Relaxed structures: MgTiNi2Bi2

Biaxial strain was applied to MgTiNi2Bi2 in the (0001) plane. Positive strain is tensile. Indices refer to the conventional cell of the ordered crystal (R3m). On the cubic axes of the simpler crystal in which Mg and Ti aren't told apart, (0001) is of the type {111}. The atoms and the rest of the lattice relaxed, so that the only stress is the imposed one.

MgTiNi2Bi2 (R3m), -2% biaxial strain in the (0001) plane, relaxed in PBEsol (VASP):
{"group": "R3m", "cell": {"a": 4.207, "c": 21.497}, "sites": [["Bi", "3a", 0, 0, 0.499], ["Bi", "3a", 0, 0, 0.999], ["Mg", "3a", 0, 0, 0.2501], ["Ni", "3a", 0, 0, 0.3794], ["Ni", "3a", 0, 0, 0.8705], ["Ti", "3a", 0, 0, 0.7519]]}

MgTiNi2Bi2 (R3m), -1% biaxial strain in the (0001) plane, relaxed in PBEsol (VASP):
{"group": "R3m", "cell": {"a": 4.25, "c": 21.309}, "sites": [["Bi", "3a", 0, 0, 0.4997], ["Bi", "3a", 0, 0, 0.9994], ["Mg", "3a", 0, 0, 0.2498], ["Ni", "3a", 0, 0, 0.3792], ["Ni", "3a", 0, 0, 0.87], ["Ti", "3a", 0, 0, 0.7519]]}

MgTiNi2Bi2 (R3m), +1% biaxial strain in the (0001) plane, relaxed in PBEsol (VASP):
{"group": "R3m", "cell": {"a": 4.336, "c": 20.991}, "sites": [["Bi", "3a", 0, 0, 0.4992], ["Bi", "3a", 0, 0, 0.9998], ["Mg", "3a", 0, 0, 0.7507], ["Ni", "3a", 0, 0, 0.1309], ["Ni", "3a", 0, 0, 0.6211], ["Ti", "3a", 0, 0, 0.2483]]}

MgTiNi2Bi2 (R3m), +2% biaxial strain in the (0001) plane, relaxed in PBEsol (VASP):
{"group": "R3m", "cell": {"a": 4.378, "c": 20.846}, "sites": [["Bi", "3a", 0, 0, 0.4987], ["Bi", "3a", 0, 0, 0.9994], ["Mg", "3a", 0, 0, 0.751], ["Ni", "3a", 0, 0, 0.1313], ["Ni", "3a", 0, 0, 0.6213], ["Ti", "3a", 0, 0, 0.2484]]}

MgTiNi2Bi2 (R3m), +2% biaxial strain in the (0001) plane, other dimensions held, relaxed in PBEsol (VASP):
{"group": "R3m", "cell": {"a": 4.378, "c": 21.144}, "sites": [["Bi", "3a", 0, 0, 0.4993], ["Bi", "3a", 0, 0, 0.9995], ["Mg", "3a", 0, 0, 0.7508], ["Ni", "3a", 0, 0, 0.1315], ["Ni", "3a", 0, 0, 0.6209], ["Ti", "3a", 0, 0, 0.248]]}
